Relaxed structures: Hf3CN

In Hf3CN, every C atom was replaced by B or O. Each began in the structure of Hf3CN, and the atoms and the lattice relaxed within its symmetry.

Hf3CN (R3m), relaxed in r2SCAN (our DFT code):
{"group": "R3m", "cell": {"a": 3.26, "c": 23.411}, "sites": [["C", "3a", 0, 0, 0.39], ["Hf", "3a", 0, 0, 0.0003], ["Hf", "3a", 0, 0, 0.2235], ["Hf", "3a", 0, 0, 0.7768], ["N", "3a", 0, 0, 0.6093]]}

Hf3CN (R3m), relaxed in LDA (Quantum ESPRESSO):
{"group": "R3m", "cell": {"a": 3.215, "c": 23.041}, "sites": [["C", "3a", 0, 0, 0.3905], ["Hf", "3a", 0, 0, 0.224], ["Hf", "3a", 0, 0, 0.7766], ["Hf", "3a", 0, 0, 0.9998], ["N", "3a", 0, 0, 0.6091]]}

Hf3CN (R3m), relaxed in r2SCAN+D3(BJ)-ATM (our DFT code):
{"group": "R3m", "cell": {"a": 3.252, "c": 23.361}, "sites": [["C", "3a", 0, 0, 0.39], ["Hf", "3a", 0, 0, 0.0003], ["Hf", "3a", 0, 0, 0.2234], ["Hf", "3a", 0, 0, 0.777], ["N", "3a", 0, 0, 0.6093]]}

Hf3CN (R3m), relaxed in OFR2 (VASP):
{"group": "R3m", "cell": {"a": 3.242, "c": 23.268}, "sites": [["C", "3a", 0, 0, 0.3902], ["Hf", "3a", 0, 0, 0.2236], ["Hf", "3a", 0, 0, 0.777], ["Hf", "3a", 0, 0, 0.9999], ["N", "3a", 0, 0, 0.6093]]}

Hf3BN (R3m), relaxed in PBEsol (our DFT code):
{"group": "R3m", "cell": {"a": 3.285, "c": 23.677}, "sites": [["B", "3a", 0, 0, 0.3905], ["Hf", "3a", 0, 0, 0.2254], ["Hf", "3a", 0, 0, 0.7776], ["Hf", "3a", 0, 0, 0.998], ["N", "3a", 0, 0, 0.6084]]}

Hf3BN (R3m), relaxed in LDA (Quantum ESPRESSO):
{"group": "R3m", "cell": {"a": 3.258, "c": 23.494}, "sites": [["B", "3a", 0, 0, 0.6093], ["Hf", "3a", 0, 0, 0.0024], ["Hf", "3a", 0, 0, 0.2221], ["Hf", "3a", 0, 0, 0.7747], ["N", "3a", 0, 0, 0.3915]]}

Hf3BN (R3m), relaxed in r2SCAN+D3(BJ)-ATM (our DFT code):
{"group": "R3m", "cell": {"a": 3.301, "c": 23.825}, "sites": [["B", "3a", 0, 0, 0.3903], ["Hf", "3a", 0, 0, 0.2254], ["Hf", "3a", 0, 0, 0.7774], ["Hf", "3a", 0, 0, 0.9987], ["N", "3a", 0, 0, 0.6082]]}

Hf3BN (R3m), relaxed in OFR2 (VASP):
{"group": "R3m", "cell": {"a": 3.289, "c": 23.729}, "sites": [["B", "3a", 0, 0, 0.3904], ["Hf", "3a", 0, 0, 0.2253], ["Hf", "3a", 0, 0, 0.7777], ["Hf", "3a", 0, 0, 0.9982], ["N", "3a", 0, 0, 0.6084]]}

Hf3ON (R3m), relaxed in PBEsol (our DFT code) (doubtful: two programs disagree under PBEsol):
{"group": "R3m", "cell": {"a": 3.202, "c": 23.039}, "sites": [["Hf", "3a", 0, 0, 0.2215], ["Hf", "3a", 0, 0, 0.7808], ["Hf", "3a", 0, 0, 0.9976], ["N", "3a", 0, 0, 0.6118], ["O", "3a", 0, 0, 0.3884]]}

Hf3ON (R3m), relaxed in LDA (Quantum ESPRESSO):
{"group": "R3m", "cell": {"a": 3.174, "c": 22.802}, "sites": [["Hf", "3a", 0, 0, 0.0021], ["Hf", "3a", 0, 0, 0.2196], ["Hf", "3a", 0, 0, 0.7785], ["N", "3a", 0, 0, 0.3883], ["O", "3a", 0, 0, 0.6115]]}

Hf3ON (R3m), relaxed in r2SCAN+D3(BJ)-ATM (our DFT code):
{"group": "R3m", "cell": {"a": 3.209, "c": 23.21}, "sites": [["Hf", "3a", 0, 0, 0.2212], ["Hf", "3a", 0, 0, 0.7815], ["Hf", "3a", 0, 0, 0.9971], ["N", "3a", 0, 0, 0.6125], ["O", "3a", 0, 0, 0.3876]]}

Hf3ON (R3m), relaxed in OFR2 (VASP):
{"group": "R3m", "cell": {"a": 3.197, "c": 23.035}, "sites": [["Hf", "3a", 0, 0, 0.2212], ["Hf", "3a", 0, 0, 0.7809], ["Hf", "3a", 0, 0, 0.9976], ["N", "3a", 0, 0, 0.6121], ["O", "3a", 0, 0, 0.3881]]}

Hf3ON (R3m), held on the lattice of Hf3CN, relaxed in r2SCAN (our DFT code):
{"group": "R3m", "cell": {"a": 3.26, "c": 23.411}, "sites": [["Hf", "3a", 0, 0, 0.2216], ["Hf", "3a", 0, 0, 0.7814], ["Hf", "3a", 0, 0, 0.9968], ["N", "3a", 0, 0, 0.6131], ["O", "3a", 0, 0, 0.3871]]}

Hf3ON (R3m), held on the lattice of Hf3CN, relaxed in PBEsol (our DFT code):
{"group": "R3m", "cell": {"a": 3.241, "c": 23.221}, "sites": [["Hf", "3a", 0, 0, 0.2219], ["Hf", "3a", 0, 0, 0.7806], ["Hf", "3a", 0, 0, 0.9973], ["N", "3a", 0, 0, 0.6122], ["O", "3a", 0, 0, 0.388]]}

Hf3ON (R3m), held on the lattice of Hf3CN, relaxed in LDA (Quantum ESPRESSO):
{"group": "R3m", "cell": {"a": 3.215, "c": 23.041}, "sites": [["Hf", "3a", 0, 0, 0.222], ["Hf", "3a", 0, 0, 0.7802], ["Hf", "3a", 0, 0, 0.9976], ["N", "3a", 0, 0, 0.6121], ["O", "3a", 0, 0, 0.3881]]}

Hf3ON (R3m), held on the lattice of Hf3CN, relaxed in r2SCAN+D3(BJ)-ATM (our DFT code):
{"group": "R3m", "cell": {"a": 3.252, "c": 23.361}, "sites": [["Hf", "3a", 0, 0, 0.2216], ["Hf", "3a", 0, 0, 0.7813], ["Hf", "3a", 0, 0, 0.9969], ["N", "3a", 0, 0, 0.6131], ["O", "3a", 0, 0, 0.3872]]}

Hf3ON (R3m), held on the lattice of Hf3CN, relaxed in OFR2 (VASP):
{"group": "R3m", "cell": {"a": 3.242, "c": 23.268}, "sites": [["Hf", "3a", 0, 0, 0.2217], ["Hf", "3a", 0, 0, 0.7808], ["Hf", "3a", 0, 0, 0.9973], ["N", "3a", 0, 0, 0.6126], ["O", "3a", 0, 0, 0.3876]]}
